Relaxed structures: RhIn2

A uniaxial stress strained RhIn2 along [001]. Positive strain is tensile. The atoms and the rest of the lattice relaxed, so that the only stress is the imposed one.

RhIn2 (Cmc21), relaxed in PBEsol:
{"group": "Cmc2_1", "cell": {"a": 3.014, "b": 13.033, "c": 6.636}, "sites": [["In", "4a", 0, 0.2505, 0.795], ["In", "4a", 0, 0.4958, 0.2551], ["Rh", "4a", 0, 0.1144, 0.4999]]}

RhIn2 (Cmc21), relaxed in HSE06:
{"group": "Cmc2_1", "cell": {"a": 3.031, "b": 13.079, "c": 6.655}, "sites": [["In", "4a", 0, 0.2518, 0.7065], ["In", "4a", 0, 0.495, 0.2438], ["Rh", "4a", 0, 0.1149, 0.9997]]}

RhIn2 (Cmc21), -3% uniaxial strain along [001], relaxed in r2SCAN:
{"group": "Cmc2_1", "cell": {"a": 3.046, "b": 13.417, "c": 6.459}, "sites": [["In", "4a", 0, 0.2551, 0.7113], ["In", "4a", 0, 0.4938, 0.2396], ["Rh", "4a", 0, 0.1148, 0.9991]]}

RhIn2 (Cmc21), -3% uniaxial strain along [001], relaxed in PBEsol:
{"group": "Cmc2_1", "cell": {"a": 3.023, "b": 13.339, "c": 6.437}, "sites": [["In", "4a", 0, 0.254, 0.7895], ["In", "4a", 0, 0.4936, 0.2604], ["Rh", "4a", 0, 0.1145, 0.5001]]}

RhIn2 (Cmc21), -3% uniaxial strain along [001], relaxed in HSE06:
{"group": "Cmc2_1", "cell": {"a": 3.037, "b": 13.387, "c": 6.454}, "sites": [["In", "4a", 0, 0.2546, 0.7892], ["In", "4a", 0, 0.4934, 0.2604], ["Rh", "4a", 0, 0.1151, 0.5004]]}

RhIn2 (Cmc21), -1.5% uniaxial strain along [001], relaxed in r2SCAN:
{"group": "Cmc2_1", "cell": {"a": 3.042, "b": 13.27, "c": 6.559}, "sites": [["In", "4a", 0, 0.2536, 0.709], ["In", "4a", 0, 0.4946, 0.2418], ["Rh", "4a", 0, 0.1147, 0.9992]]}

RhIn2 (Cmc21), -1.5% uniaxial strain along [001], relaxed in PBEsol:
{"group": "Cmc2_1", "cell": {"a": 3.019, "b": 13.185, "c": 6.537}, "sites": [["In", "4a", 0, 0.2521, 0.7074], ["In", "4a", 0, 0.4949, 0.2426], ["Rh", "4a", 0, 0.1145, 0]]}

RhIn2 (Cmc21), -1.5% uniaxial strain along [001], relaxed in HSE06:
{"group": "Cmc2_1", "cell": {"a": 3.034, "b": 13.232, "c": 6.554}, "sites": [["In", "4a", 0, 0.2532, 0.7085], ["In", "4a", 0, 0.4943, 0.2418], ["Rh", "4a", 0, 0.115, 0.9996]]}

RhIn2 (Cmc21), +1.5% uniaxial strain along [001], relaxed in r2SCAN:
{"group": "Cmc2_1", "cell": {"a": 3.033, "b": 12.976, "c": 6.759}, "sites": [["In", "4a", 0, 0.2509, 0.2052], ["In", "4a", 0, 0.496, 0.7453], ["Rh", "4a", 0, 0.1146, 0.4994]]}

RhIn2 (Cmc21), +1.5% uniaxial strain along [001], relaxed in PBEsol:
{"group": "Cmc2_1", "cell": {"a": 3.01, "b": 12.876, "c": 6.736}, "sites": [["In", "4a", 0, 0.2487, 0.2024], ["In", "4a", 0, 0.497, 0.7474], ["Rh", "4a", 0, 0.1144, 0.5002]]}

RhIn2 (Cmc21), +1.5% uniaxial strain along [001], relaxed in HSE06:
{"group": "Cmc2_1", "cell": {"a": 3.028, "b": 12.934, "c": 6.754}, "sites": [["In", "4a", 0, 0.2504, 0.2046], ["In", "4a", 0, 0.4958, 0.7456], ["Rh", "4a", 0, 0.1148, 0.4998]]}

RhIn2 (Cmc21), +3% uniaxial strain along [001], relaxed in r2SCAN:
{"group": "Cmc2_1", "cell": {"a": 3.029, "b": 12.828, "c": 6.859}, "sites": [["In", "4a", 0, 0.2494, 0.2033], ["In", "4a", 0, 0.4967, 0.747], ["Rh", "4a", 0, 0.1145, 0.4996]]}

RhIn2 (Cmc21), +3% uniaxial strain along [001], relaxed in PBEsol:
{"group": "Cmc2_1", "cell": {"a": 3.006, "b": 12.719, "c": 6.835}, "sites": [["In", "4a", 0, 0.2467, 0.1998], ["In", "4a", 0, 0.4981, 0.7498], ["Rh", "4a", 0, 0.1143, 0.5004]]}

RhIn2 (Cmc21), +3% uniaxial strain along [001], relaxed in HSE06:
{"group": "Cmc2_1", "cell": {"a": 3.025, "b": 12.79, "c": 6.854}, "sites": [["In", "4a", 0, 0.249, 0.2027], ["In", "4a", 0, 0.4966, 0.7474], ["Rh", "4a", 0, 0.1147, 0.4998]]}

RhIn2 (Cmc21), +3% uniaxial strain along [001], other dimensions held, relaxed in r2SCAN:
{"group": "Cmc2_1", "cell": {"a": 3.037, "b": 13.123, "c": 6.859}, "sites": [["In", "4a", 0, 0.2525, 0.2074], ["In", "4a", 0, 0.4955, 0.7442], ["Rh", "4a", 0, 0.1147, 0.4984]]}

RhIn2 (Cmc21), +3% uniaxial strain along [001], other dimensions held, relaxed in PBEsol:
{"group": "Cmc2_1", "cell": {"a": 3.014, "b": 13.033, "c": 6.835}, "sites": [["In", "4a", 0, 0.2513, 0.2064], ["In", "4a", 0, 0.4957, 0.7446], ["Rh", "4a", 0, 0.1143, 0.499]]}

RhIn2 (Cmc21), +3% uniaxial strain along [001], other dimensions held, relaxed in HSE06:
{"group": "Cmc2_1", "cell": {"a": 3.031, "b": 13.079, "c": 6.854}, "sites": [["In", "4a", 0, 0.2522, 0.2071], ["In", "4a", 0, 0.4951, 0.7441], ["Rh", "4a", 0, 0.1149, 0.4988]]}
